Computed properties of Sc3As2Se (C2/c)

Sc3As2Se was derived from Sc3As2Se (Immm) by rearranging the As and Se atoms into a pattern of space group C2/c.

r2SCAN: meta-GGA DFT (VASP), gave the structure
PBEsol: plane-wave DFT (VASP), relaxed for itself
MACE-MPA-0: machine-learned potential, relaxed for itself

Computing times, on virtual CPUs of a shared Intel Xeon server
Method | k-points | One run
r2SCAN (VASP) | 6×5×6 | 2.7 min on 6 CPUs
PBEsol (VASP) | 6×5×6 | 4.1 min on 2 CPUs
v2-sregTM (VASP) | 6×5×6 | 3.8 min on 4 CPUs
MACE-MPA-0 | n/a | under 1 s on 1 CPU
One run is the wall time to compute the 12-atom cell from scratch, at fixed geometry with those k-points, plus any analysis of its bands, orbitals and charges, which differs between methods.

The density of states is a broadened average over interpolated bands, and can be 20% or more from the value at the Fermi level itself. The k-mesh alone can make changes of about 3% in the density of states, so its trend here is hardly resolved.

The crystal is monoclinic (C2/c). Its primitive cell in POSCAR format:
Sc3As2Se
1.0
3.8782 5.4872 0.003
3.8661 -5.4787 0.003
-1.9346 -2.7436 -5.806
Sc As Se
6 4 2
Direct
0.9857 0.9998 0.9931
0.5074 0.5002 0.9931
0.1592 0.4998 0.3402
0.681 0.0002 0.3402
0.3333 0 0.6667
0.8333 0.5 0.6667
0.581 0.75 0.662
0.0857 0.25 0.6713
0.9169 0.75 0.3339
0.7497 0.25 0.9994
0.4148 0.25 0.3296
0.2518 0.75 0.0037

Method | Formation energy (eV/atom) | Volume per atom (Å³) | Bulk modulus (GPa) | Density of states within 0.4 eV of E_F (states/eV per atom)
r2SCAN | −1.740 | 20.54 | n/a | 0.34
PBEsol | −1.553 | 19.82 | n/a | 0.33
MACE-MPA-0 | −1.504 | 20.55 | 78 | n/a

It has no band gap in r2SCAN, and the states at the Fermi level are mainly Sc d. r2SCAN in the program GPAW has no result, as it didn't converge within the allowed steps.

At 0 K, MACE-MPA-0 finds no imaginary vibration at the zone centre.